Relaxed structures: Li4AgCuSb2

Films of Li4AgCuSb2 with (11-20) faces were cut to different thicknesses. Each has the bulk's composition, and bare surfaces. Indices refer to the conventional cell of the ordered crystal (R3m). On the cubic axes of the simpler crystal in which Cu and Ag aren't told apart, (11-20) is of the type {110}. The in-plane lattice was held at the bulk's, and all atoms relaxed.

The (11-20) surface of Li4AgCuSb2 (R3m), 4.6 Å film, relaxed in PBE:
16
Lattice="7.9633 0 0 -2.6523 7.5052 0 0 0 15.2979" pbc="T T F"
Sb 1.119 4.78 6.151
Li -1.268 6.206 6.33
Li 4.411 2.848 6.395
Li 3.625 5.848 6.39
Li 1.216 1.964 6.581
Sb 6.571 1.045 6.726
Cu -1.032 3.616 6.971
Ag 1.295 7.467 7.02
Ag 2.621 3.714 8.278
Cu -2.358 7.369 8.327
Sb 5.245 4.798 8.571
Li -0.11 5.717 8.717
Li 4.951 2.096 8.907
Li 3.085 6.6 8.902
Li 0.058 2.453 8.968
Sb 2.445 1.027 9.147

The (11-20) surface of Li4AgCuSb2 (R3m), 6.9 Å film, relaxed in PBE:
24
Lattice="7.9633 0 0 -2.6523 7.5052 0 0 0 17.5957" pbc="T T F"
Sb 1.127 4.721 6.232
Li 1.211 2.038 6.255
Li 3.653 5.779 6.309
Sb 6.693 0.99 6.432
Ag 1.428 7.449 6.744
Li 4.136 2.78 6.798
Li -1.313 6.5 6.763
Cu -1.125 3.602 6.966
Cu 7.832 0.042 8.798
Sb 2.482 0.996 8.798
Li 5.541 1.775 8.798
Li 0.181 2.549 8.798
Ag 2.468 3.925 8.798
Sb 5.264 4.765 8.798
Li 0.171 5.474 8.798
Li 2.865 6.571 8.798
Cu -1.125 3.602 10.63
Li 4.136 2.78 10.798
Li -1.313 6.5 10.833
Ag 1.428 7.449 10.852
Sb 6.693 0.99 11.164
Li 1.211 2.038 11.341
Li 3.653 5.779 11.287
Sb 1.127 4.721 11.364

The (11-20) surface of Li4AgCuSb2 (R3m), 9.2 Å film, relaxed in PBE:
32
Lattice="7.9633 0 0 -2.6523 7.5052 0 0 0 19.8936" pbc="T T F"
Sb 1.124 4.753 6.061
Sb 6.722 0.98 6.547
Li 1.213 2.106 6.494
Li 4.283 2.739 6.648
Li 3.645 5.772 6.562
Li -1.355 6.539 6.677
Ag 1.477 7.401 6.819
Cu -1.025 3.589 6.95
Ag 2.501 3.903 8.52
Li 0.121 5.49 8.61
Sb 5.312 4.72 8.687
Sb 2.503 0.963 8.803
Li 5.448 1.825 8.841
Cu 5.167 7.488 8.853
Li 0.072 2.632 9.076
Li 2.628 6.647 9.147
Li 3.954 2.894 10.746
Li -1.254 6.385 10.817
Cu 6.493 3.735 11.04
Sb 1.177 4.716 11.09
Li 4.122 5.577 11.053
Sb 6.638 0.967 11.206
Li 1.447 1.737 11.284
Ag 3.827 0.151 11.373
Cu -2.351 7.342 12.944
Ag 2.803 3.648 13.075
Li -0.028 2.786 13.216
Li 2.957 6.491 13.246
Li 4.971 2.019 13.331
Sb 5.396 4.733 13.347
Li -0.113 5.858 13.4
Sb 2.45 1 13.833

The (11-20) surface of Li4AgCuSb2 (R3m), 11.5 Å film, relaxed in PBE:
40
Lattice="7.9633 0 0 -2.6523 7.5052 0 0 0 22.1915" pbc="T T F"
Sb 1.106 4.726 6.106
Li 1.184 2.084 6.429
Li 3.655 5.74 6.433
Sb 6.706 0.976 6.558
Li 4.246 2.718 6.655
Li -1.334 6.511 6.675
Ag 1.474 7.385 6.743
Cu -1.09 3.606 6.951
Ag 2.53 3.887 8.578
Sb 2.521 0.976 8.722
Li 0.126 5.561 8.693
Cu 7.942 0.006 8.849
Sb 5.315 4.746 8.763
Li 5.353 1.87 8.888
Li 2.816 6.638 8.929
Li 0.034 2.673 8.991
Ag 3.949 0.077 11.096
Sb 6.722 0.929 11.096
Li 1.394 1.794 11.096
Li 3.884 2.92 11.096
Cu 6.536 3.703 11.096
Sb 1.202 4.657 11.096
Li 3.986 5.607 11.096
Li -1.317 6.459 11.096
Li 0.034 2.673 13.2
Cu 7.942 0.006 13.342
Li 5.353 1.87 13.304
Li 2.816 6.638 13.263
Sb 5.315 4.746 13.428
Sb 2.521 0.976 13.47
Li 0.126 5.561 13.499
Ag 2.53 3.887 13.613
Cu -1.09 3.606 15.241
Ag 1.474 7.385 15.448
Li 4.246 2.718 15.536
Li -1.334 6.511 15.517
Sb 6.706 0.976 15.633
Li 1.184 2.084 15.763
Li 3.655 5.74 15.758
Sb 1.106 4.726 16.085
